K2Fe2Co (Cmce)

The starting structure is that of Nd2Co3 (Cmce), with the Co on one of its sites replaced by Fe, and Nd replaced by K.

Method
VASP relaxed the atoms and the lattice in PBE, with PBE PAW potentials (K_sv, Fe_pv, Co), a 520 eV cutoff, Gaussian smearing of 0.1 eV and 6×4×2 k-points along the computed cell's own vectors. The spins are collinear and spin–orbit coupling is left out, so no moment has an orbital part. An atom's moment is the part within a sphere round it, so the atoms' moments needn't add up to the cell's. In a test, such moments on V to Ni lay typically 0.2 to 0.4 μB from measured ordered moments. In a test, a search of spin orders like the one below ended with antiparallel spins for three in four known antiferromagnets, and with parallel ones for seven in eight ferromagnets.

Computing times, on virtual CPUs of a shared Intel Xeon server
Method | k-points | Work | Runs | Total CPU time
PBE (VASP) | 6×4×2 | 1 cell of 20 atoms, relaxed | 9 | 13 h
A total includes any relaxation, mostly from another method's geometry, and further runs for band edges, spin states, other properties or references, whose cells and meshes can differ.

The atoms moved far, or the cell changed much in shape, as it relaxed. So its bonds may not be those of the starting structure. The PBE formation energy is against the pure elements, each relaxed by the same method, and has no fitted corrections. In a test on known compounds, such values lay typically 0.05 eV per atom from measured enthalpies, and over 0.18 in one case of ten.

Structure
The crystal is orthorhombic (Cmce). Its 20-atom cell in POSCAR format:
K2Fe2Co
1.0
4.8989 0 0
0 0 7.7782
0 -12.8463 0
K Fe Co
8 8 4
Direct
0.5 0.9091 0.1744
0.5 0.0909 0.8256
0.5 0.4091 0.3256
0.5 0.5909 0.6744
0 0.9091 0.6744
0 0.0909 0.3256
0 0.4091 0.8256
0 0.5909 0.1744
0.75 0.75 0.9547
0.75 0.25 0.0453
0.25 0.25 0.0453
0.25 0.75 0.9547
0.25 0.75 0.4547
0.25 0.25 0.5453
0.75 0.25 0.5453
0.75 0.75 0.4547
0.5 0.5 0
0 0 0
0 0.5 0.5
0.5 0 0.5

Spin moments in μB, in the same order of atoms:
PBE: −0.02 −0.02 0.02 0.02 0.02 0.02 −0.02 −0.02 2.76 2.76 2.76 2.76 −2.76 −2.76 −2.76 −2.76 1.57 1.57 −1.57 −1.57

Results
Net spin moment of the 20-atom cell: PBE gives 0.00 μB
Formation energy: PBE gives 0.810 eV/atom
Volume: PBE gives 24.48 Å³ per atom

In PBE the state given has antiparallel spins that cancel, and no gap or one of under 0.1 eV. Its spins started with sizes of 3 μB on Fe and 2.5 μB on Co. The cell was doubled to hold this order. The crystal was first relaxed from a start with parallel spins, and two other patterns of signs were then tried at that geometry. The lower lay 7 meV per atom of Co or Fe below the first state, so it was relaxed in its turn and is the one given. The first had parallel spins, with a net moment of 26.67 μB for this cell. So small a difference leaves the true order open. The relaxation kept the symmetry of the atoms and their starting spins. Any distortions of under 0.02 Å were then averaged out.

As the formation energy is positive, the crystal is unstable against its elements in this method.